Relaxed structures: Hf4FeGa

In Hf4FeGa, every Fe atom was replaced by Mn, Co, Ni or Mo. Each began in the structure of Hf4FeGa, and the atoms and the lattice relaxed within its symmetry.

Hf4FeGa (P4/mcc), relaxed in PBEsol:
{"group": "P4/mcc", "cell": {"a": 6.404, "c": 5.413}, "sites": [["Fe", "2a", 0, 0, 0.25], ["Ga", "2c", 0.5, 0.5, 0.25], ["Hf", "8m", 0.1511, 0.3174, 0]]}

Hf4FeGa (P4/mcc), relaxed in HSE06:
{"group": "P4/mcc", "cell": {"a": 6.435, "c": 5.632}, "sites": [["Fe", "2a", 0, 0, 0.25], ["Ga", "2c", 0.5, 0.5, 0.25], ["Hf", "8m", 0.1557, 0.3068, 0]]}

Hf4MnGa (P4/mcc), relaxed in PBEsol:
{"group": "P4/mcc", "cell": {"a": 6.473, "c": 5.307}, "sites": [["Ga", "2c", 0.5, 0.5, 0.25], ["Hf", "8m", 0.1494, 0.3234, 0], ["Mn", "2a", 0, 0, 0.25]]}

Hf4MnGa (P4/mcc), relaxed in HSE06:
{"group": "P4/mcc", "cell": {"a": 6.433, "c": 5.729}, "sites": [["Ga", "2c", 0.5, 0.5, 0.25], ["Hf", "8m", 0.1571, 0.3044, 0], ["Mn", "2a", 0, 0, 0.25]]}

Hf4CoGa (P4/mcc), relaxed in PBEsol:
{"group": "P4/mcc", "cell": {"a": 6.44, "c": 5.293}, "sites": [["Co", "2a", 0, 0, 0.25], ["Ga", "2c", 0.5, 0.5, 0.25], ["Hf", "8m", 0.1494, 0.324, 0]]}

Hf4CoGa (P4/mcc), relaxed in HSE06:
{"group": "P4/mcc", "cell": {"a": 6.479, "c": 5.455}, "sites": [["Co", "2a", 0, 0, 0.25], ["Ga", "2c", 0.5, 0.5, 0.25], ["Hf", "8m", 0.15, 0.3181, 0]]}

Hf4NiGa (P4/mcc), relaxed in PBEsol:
{"group": "P4/mcc", "cell": {"a": 6.508, "c": 5.173}, "sites": [["Ga", "2c", 0.5, 0.5, 0.25], ["Hf", "8m", 0.1502, 0.3325, 0], ["Ni", "2a", 0, 0, 0.25]]}

Hf4NiGa (P4/mcc), relaxed in HSE06:
{"group": "P4/mcc", "cell": {"a": 6.56, "c": 5.288}, "sites": [["Ga", "2c", 0.5, 0.5, 0.25], ["Hf", "8m", 0.1512, 0.3318, 0], ["Ni", "2a", 0, 0, 0.25]]}

Hf4MoGa (P4/mcc), relaxed in PBEsol:
{"group": "P4/mcc", "cell": {"a": 6.665, "c": 5.258}, "sites": [["Ga", "2c", 0.5, 0.5, 0.25], ["Hf", "8m", 0.1561, 0.3415, 0], ["Mo", "2a", 0, 0, 0.25]]}

Hf4MoGa (P4/mcc), relaxed in HSE06:
{"group": "P4/mcc", "cell": {"a": 6.758, "c": 5.29}, "sites": [["Ga", "2c", 0.5, 0.5, 0.25], ["Hf", "8m", 0.155, 0.3411, 0], ["Mo", "2a", 0, 0, 0.25]]}

Hf4MoGa (P4/mcc), held on the lattice of Hf4FeGa, relaxed in r2SCAN:
{"group": "P4/mcc", "cell": {"a": 6.43, "c": 5.551}, "sites": [["Ga", "2c", 0.5, 0.5, 0.25], ["Hf", "8m", 0.161, 0.3369, 0], ["Mo", "2a", 0, 0, 0.25]]}

Hf4MoGa (P4/mcc), held on the lattice of Hf4FeGa, relaxed in PBEsol:
{"group": "P4/mcc", "cell": {"a": 6.406, "c": 5.408}, "sites": [["Ga", "2c", 0.5, 0.5, 0.25], ["Hf", "8m", 0.1587, 0.3393, 0], ["Mo", "2a", 0, 0, 0.25]]}

Hf4MoGa (P4/mcc), held on the lattice of Hf4FeGa, relaxed in HSE06:
{"group": "P4/mcc", "cell": {"a": 6.435, "c": 5.631}, "sites": [["Ga", "2c", 0.5, 0.5, 0.25], ["Hf", "8m", 0.1628, 0.3325, 0], ["Mo", "2a", 0, 0, 0.25]]}
